Relaxed structures: WSe2

One point defect at a time was put into WSe2: Se vacancy; W vacancy; H interstitial. The perfect cell has 24 atoms. Its lattice was held, and the atoms relaxed.

A neutral Se vacancy in WSe2 (P63/mmc), 24-atom cell, relaxed in PBE+D3(BJ) (GPAW):
{"group": "P3m1", "cell": {"a": 6.555, "c": 12.774}, "sites": [["Se", "1a", 0, 0, 0.6135], ["Se", "1c", "2/3", "1/3", 0.1173], ["Se", "1c", "2/3", "1/3", 0.3812], ["Se", "3d", 0.0063, 0.5031, 0.6216], ["Se", "3d", 0.1662, 0.3324, 0.1172], ["Se", "3d", 0.1669, 0.3339, 0.3812], ["Se", "3d", 0.5003, 0.0005, 0.8819], ["W", "1a", 0, 0, 0.2496], ["W", "1c", "2/3", "1/3", 0.7513], ["W", "3d", 0.0001, 0.5, 0.2491], ["W", "3d", 0.1582, 0.3165, 0.7507]]}

A neutral W vacancy in WSe2 (P63/mmc), 24-atom cell, spin-polarized, relaxed in PBE+D3(BJ) (GPAW):
{"group": "P-6m2", "cell": {"a": 6.555, "c": 12.774}, "sites": [["Se", "2g", 0, 0, 0.1317], ["Se", "2h", "1/3", "2/3", 0.3715], ["Se", "6n", 0, 0.5, 0.1321], ["Se", "6n", 0.3274, 0.1637, 0.3696], ["W", "1c", "1/3", "2/3", 0], ["W", "3j", 0.3335, 0.1667, 0], ["W", "3k", 0.5044, 0.0088, 0.5]]}

A neutral H interstitial in WSe2 (P63/mmc), 24-atom cell, relaxed in PBE+D3(BJ) (GPAW):
{"group": "P-6m2", "cell": {"a": 6.555, "c": 12.774}, "sites": [["H", "1f", "2/3", "1/3", 0.5], ["Se", "2g", 0, 0, 0.1322], ["Se", "2h", "1/3", "2/3", 0.3612], ["Se", "6n", 0.3314, 0.1657, 0.3671], ["Se", "6n", 0.5, 0.0001, 0.132], ["W", "1b", 0, 0, 0.5], ["W", "1c", "1/3", "2/3", 0], ["W", "3j", 0.3329, 0.1665, 0], ["W", "3k", 0.0142, 0.5071, 0.5]]}
